Relaxed structures: Cu2SnTe3

In Cu2SnTe3, one Cu atom in 10 was replaced by Zn, Ag or Cd. All runs used one cell of 30 atoms, in which the atoms and the lattice relaxed.

Zn substituting for Cu in Cu2SnTe3 (Cm), 1 in 10, relaxed in r2SCAN:
30
Lattice="6.5946 6.5153 3.0536 6.5962 -6.5159 3.0513 8.7946 -0.0022 -6.1066" pbc="T T T"
Te 6.6 -0.013 -4.377
Te 10.979 -0.012 -4.388
Cu 10.998 -2.228 -3.057
Cu 10.992 2.186 -3.039
Cu 15.38 2.209 -3.03
Te 8.799 -2.362 -1.723
Te 13.198 -2.362 -1.72
Te 17.526 -2.35 -1.656
Te 8.796 2.335 -1.694
Te 13.184 2.339 -1.696
Te 17.589 2.355 -1.71
Sn 8.757 -0.023 -0.182
Sn 13.226 -0.019 -0.185
Sn 4.388 -0.028 -0.124
Sn 17.607 0.039 -0.134
Cu 8.777 -4.3 -0.031
Cu 13.221 -4.297 -0.02
Cu 8.813 4.294 -0.026
Cu 13.191 4.281 0.004
Te 10.995 -4.224 1.303
Te 6.598 -4.149 1.324
Te 10.991 4.176 1.343
Te 6.654 4.184 1.401
Te 6.599 0.017 1.712
Te 15.396 -0.009 1.698
Te 10.991 0.065 1.653
Cu 6.578 -2.208 3.012
Zn 10.99 -2.248 3.07
Cu 10.988 2.25 3.06
Sn 13.18 0.059 5.972

Zn substituting for Cu in Cu2SnTe3 (Cm), 1 in 10, relaxed in PBEsol:
30
Lattice="6.5148 6.4668 3.0266 6.5129 -6.4639 3.0246 8.6913 0.0004 -6.0644" pbc="T T T"
Te 6.521 -0.015 -4.313
Te 10.846 -0.012 -4.326
Cu 10.866 -2.211 -3.039
Cu 10.859 2.171 -3.022
Cu 15.195 2.199 -3.013
Te 8.694 -2.365 -1.727
Te 13.04 -2.367 -1.728
Te 17.306 -2.35 -1.659
Te 8.692 2.343 -1.697
Te 13.024 2.346 -1.701
Te 17.379 2.36 -1.716
Sn 8.648 -0.02 -0.191
Sn 13.066 -0.018 -0.199
Sn 4.331 -0.024 -0.128
Sn 17.394 0.039 -0.146
Cu 8.674 -4.266 -0.038
Cu 13.061 -4.263 -0.029
Cu 13.03 4.249 -0.002
Cu 8.705 4.266 -0.03
Te 10.864 -4.174 1.268
Te 6.521 -4.086 1.293
Te 10.858 4.127 1.316
Te 6.583 4.135 1.383
Te 6.515 0.023 1.727
Te 15.209 -0.005 1.706
Te 10.858 0.075 1.659
Cu 6.497 -2.186 2.983
Zn 10.855 -2.225 3.037
Cu 10.854 2.235 3.029
Sn 13.014 0.068 5.914

Ag substituting for Cu in Cu2SnTe3 (Cm), 1 in 10, relaxed in r2SCAN:
30
Lattice="6.5875 6.5212 3.0524 6.587 -6.5229 3.0572 8.782 0.0026 -6.1074" pbc="T T T"
Te 6.616 -0.024 -4.423
Te 10.991 0.019 -4.4
Cu 10.954 -2.211 -3.076
Cu 15.297 -2.207 -3.062
Cu 10.969 2.206 -3.011
Cu 15.392 2.198 -3.026
Te 8.786 -2.341 -1.69
Te 13.123 -2.349 -1.702
Te 8.763 2.341 -1.696
Te 17.576 2.329 -1.679
Te 13.187 2.352 -1.706
Te 17.408 -2.339 -1.597
Sn 4.392 -0.008 -0.169
Sn 8.757 0.008 -0.174
Sn 13.175 0.004 -0.199
Sn 17.56 0.009 -0.126
Cu 8.738 -4.309 -0.024
Cu 13.196 -4.322 -0.043
Cu 8.857 4.311 -0.029
Cu 13.199 4.295 -0.005
Te 10.972 -4.295 1.249
Te 6.58 -4.173 1.37
Te 6.755 4.174 1.442
Te 11.02 4.184 1.36
Te 10.976 0.126 1.614
Te 6.578 0.002 1.7
Te 15.341 0.001 1.69
Ag 10.981 -2.241 3.1
Cu 10.981 2.266 3.069
Sn 13.204 0.008 5.955

Ag substituting for Cu in Cu2SnTe3 (Cm), 1 in 10, relaxed in PBEsol:
30
Lattice="6.5245 6.4715 3.023 6.5245 -6.4745 3.0294 8.6956 0.003 -6.0443" pbc="T T T"
Te 6.55 -0.024 -4.345
Te 10.881 0.016 -4.323
Cu 10.846 -2.195 -3.045
Cu 15.152 -2.195 -3.025
Cu 10.865 2.187 -2.979
Cu 15.241 2.179 -2.996
Te 12.994 -2.356 -1.696
Te 8.701 -2.345 -1.683
Te 8.679 2.346 -1.691
Te 17.404 2.332 -1.674
Te 13.059 2.355 -1.697
Te 17.247 -2.346 -1.593
Sn 4.35 -0.005 -0.163
Sn 8.673 0.008 -0.169
Sn 13.05 0.001 -0.193
Sn 17.394 0.007 -0.122
Cu 8.657 -4.277 -0.02
Cu 13.07 -4.29 -0.039
Cu 8.77 4.279 -0.028
Cu 13.071 4.262 -0.001
Te 10.868 -4.234 1.232
Te 6.518 -4.122 1.345
Te 10.911 4.135 1.335
Te 6.681 4.117 1.407
Te 10.87 0.127 1.635
Te 6.514 -0.003 1.718
Te 15.195 0.001 1.707
Cu 10.876 2.254 3.042
Ag 10.875 -2.211 3.06
Sn 13.076 0.003 5.897

Cd substituting for Cu in Cu2SnTe3 (Cm), 1 in 10, relaxed in r2SCAN:
30
Lattice="6.6492 6.5394 3.0613 6.6483 -6.5374 3.0589 8.8641 -0.0005 -6.1184" pbc="T T T"
Te 6.69 -0.037 -4.41
Te 11.08 0.007 -4.388
Cu 11.062 -2.227 -3.073
Cu 11.07 2.188 -3
Cu 15.524 2.203 -3.004
Te 8.87 -2.367 -1.718
Te 13.258 -2.373 -1.728
Te 8.847 2.34 -1.696
Te 13.301 2.356 -1.71
Te 17.741 2.352 -1.696
Te 17.53 -2.345 -1.576
Sn 8.805 -0.016 -0.185
Sn 13.326 -0.014 -0.213
Cu 13.346 -4.335 -0.055
Sn 4.426 -0.043 -0.125
Sn 17.74 0.05 -0.092
Cu 8.81 -4.326 -0.048
Cu 8.946 4.317 -0.041
Cu 13.321 4.291 0.006
Te 11.078 -4.35 1.209
Te 6.648 -4.157 1.338
Te 11.116 4.197 1.342
Te 6.85 4.204 1.477
Te 11.075 0.182 1.58
Te 6.643 0.023 1.716
Te 15.488 -0.008 1.686
Cu 6.567 -2.204 3.018
Cd 11.078 -2.261 3.098
Cu 11.081 2.302 3.092
Sn 13.324 0.073 6

Cd substituting for Cu in Cu2SnTe3 (Cm), 1 in 10, relaxed in PBEsol:
30
Lattice="6.5629 6.4915 3.0376 6.562 -6.4892 3.0349 8.7523 -0.0006 -6.0778" pbc="T T T"
Te 6.603 -0.038 -4.345
Te 10.937 0.005 -4.327
Cu 10.919 -2.212 -3.059
Cu 10.93 2.169 -2.982
Cu 15.322 2.185 -2.993
Te 8.758 -2.373 -1.721
Te 13.087 -2.383 -1.733
Te 8.736 2.344 -1.697
Te 13.13 2.362 -1.71
Te 17.51 2.356 -1.701
Te 17.3 -2.353 -1.577
Sn 8.689 -0.017 -0.191
Sn 13.16 -0.017 -0.225
Cu 8.699 -4.295 -0.051
Cu 13.174 -4.303 -0.059
Sn 4.364 -0.038 -0.128
Sn 17.517 0.046 -0.106
Cu 8.831 4.286 -0.047
Cu 13.149 4.259 0.003
Te 10.937 -4.299 1.182
Te 6.564 -4.102 1.314
Te 10.973 4.149 1.322
Te 6.77 4.149 1.456
Te 10.936 0.195 1.591
Te 6.553 0.021 1.733
Te 15.293 -0.008 1.699
Cu 6.483 -2.188 2.996
Cd 10.936 -2.234 3.065
Cu 10.936 2.29 3.068
Sn 13.148 0.071 5.946
